Relaxed structures: SnNb2O6

Biaxial strain was applied to SnNb2O6 in the (001) plane. Positive strain is tensile. The atoms and the rest of the lattice relaxed, so that the only stress is the imposed one.

SnNb2O6 (C2/c), relaxed in r2SCAN (VASP):
{"group": "C2/c", "cell": {"a": 17.175, "b": 4.889, "c": 5.586, "beta": 91.4}, "sites": [["Nb", "8f", 0.1699, 0.2407, 0.6744], ["O", "8f", 0.0729, 0.0803, 0.5931], ["O", "8f", 0.1434, 0.4608, 0.9265], ["O", "8f", 0.2192, 0.0606, 0.351], ["Sn", "4e", 0, 0.2293, 0.25]]}

SnNb2O6 (C2/c), relaxed in PBEsol (GPAW):
{"group": "C2/c", "cell": {"a": 17.054, "b": 4.86, "c": 5.559, "beta": 91.48}, "sites": [["Nb", "8f", 0.1698, 0.2401, 0.6743], ["O", "8f", 0.073, 0.079, 0.5908], ["O", "8f", 0.1425, 0.4641, 0.9221], ["O", "8f", 0.2197, 0.0588, 0.3521], ["Sn", "4e", 0, 0.2331, 0.25]]}

SnNb2O6 (C2/c), +1.5% biaxial strain in the (001) plane, relaxed in r2SCAN (VASP):
{"group": "C2/c", "cell": {"a": 17.431, "b": 4.963, "c": 5.526, "beta": 91.56}, "sites": [["Nb", "8f", 0.1703, 0.2393, 0.6727], ["O", "8f", 0.0736, 0.0829, 0.5958], ["O", "8f", 0.1454, 0.4613, 0.9255], ["O", "8f", 0.2188, 0.0614, 0.3495], ["Sn", "4e", 0, 0.2232, 0.25]]}

SnNb2O6 (C2/c), +1.5% biaxial strain in the (001) plane, relaxed in PBEsol (GPAW):
{"group": "C2/c", "cell": {"a": 17.309, "b": 4.933, "c": 5.499, "beta": 91.62}, "sites": [["Nb", "8f", 0.1703, 0.2388, 0.6725], ["O", "8f", 0.0736, 0.082, 0.5935], ["O", "8f", 0.1446, 0.4638, 0.9217], ["O", "8f", 0.2193, 0.0605, 0.3497], ["Sn", "4e", 0, 0.2264, 0.25]]}

SnNb2O6 (C2/c), +3% biaxial strain in the (001) plane, relaxed in r2SCAN (VASP):
{"group": "C2/c", "cell": {"a": 17.688, "b": 5.036, "c": 5.47, "beta": 91.71}, "sites": [["Nb", "8f", 0.1707, 0.238, 0.6711], ["O", "8f", 0.0742, 0.0858, 0.5988], ["O", "8f", 0.1474, 0.4621, 0.9243], ["O", "8f", 0.2182, 0.0619, 0.3483], ["Sn", "4e", 0, 0.2171, 0.25]]}

SnNb2O6 (C2/c), +3% biaxial strain in the (001) plane, relaxed in PBEsol (GPAW):
{"group": "C2/c", "cell": {"a": 17.565, "b": 5.006, "c": 5.444, "beta": 91.78}, "sites": [["Nb", "8f", 0.1708, 0.2377, 0.6708], ["O", "8f", 0.0743, 0.0852, 0.5965], ["O", "8f", 0.1468, 0.464, 0.9209], ["O", "8f", 0.2188, 0.0616, 0.3479], ["Sn", "4e", 0, 0.2197, 0.25]]}

SnNb2O6 (C2/c), +4.5% biaxial strain in the (001) plane, relaxed in r2SCAN (VASP):
{"group": "C2/c", "cell": {"a": 17.946, "b": 5.109, "c": 5.419, "beta": 91.87}, "sites": [["Nb", "8f", 0.1709, 0.2367, 0.6697], ["O", "8f", 0.0748, 0.089, 0.6021], ["O", "8f", 0.1494, 0.463, 0.923], ["O", "8f", 0.2175, 0.0619, 0.3477], ["Sn", "4e", 0, 0.2111, 0.25]]}

SnNb2O6 (C2/c), +4.5% biaxial strain in the (001) plane, relaxed in PBEsol (GPAW):
{"group": "C2/c", "cell": {"a": 17.82, "b": 5.079, "c": 5.393, "beta": 91.91}, "sites": [["Nb", "8f", 0.1712, 0.2367, 0.6694], ["O", "8f", 0.075, 0.0887, 0.5998], ["O", "8f", 0.149, 0.4642, 0.9203], ["O", "8f", 0.2182, 0.0623, 0.3467], ["Sn", "4e", 0, 0.2129, 0.25]]}

SnNb2O6 (C2/c), +4.5% biaxial strain in the (001) plane, other dimensions held, relaxed in r2SCAN (VASP):
{"group": "C2/c", "cell": {"a": 17.946, "b": 5.109, "c": 5.586, "beta": 91.46}, "sites": [["Nb", "8f", 0.172, 0.2395, 0.6741], ["O", "8f", 0.0757, 0.0932, 0.6052], ["O", "8f", 0.1503, 0.4646, 0.9188], ["O", "8f", 0.2178, 0.0562, 0.3506], ["Sn", "4e", 0, 0.2015, 0.25]]}

SnNb2O6 (C2/c), +4.5% biaxial strain in the (001) plane, other dimensions held, relaxed in PBEsol (GPAW):
{"group": "C2/c", "cell": {"a": 17.821, "b": 5.079, "c": 5.559, "beta": 91.55}, "sites": [["Nb", "8f", 0.1723, 0.24, 0.6732], ["O", "8f", 0.0759, 0.0936, 0.6026], ["O", "8f", 0.1501, 0.4658, 0.9161], ["O", "8f", 0.2184, 0.0563, 0.3501], ["Sn", "4e", 0, 0.2024, 0.25]]}
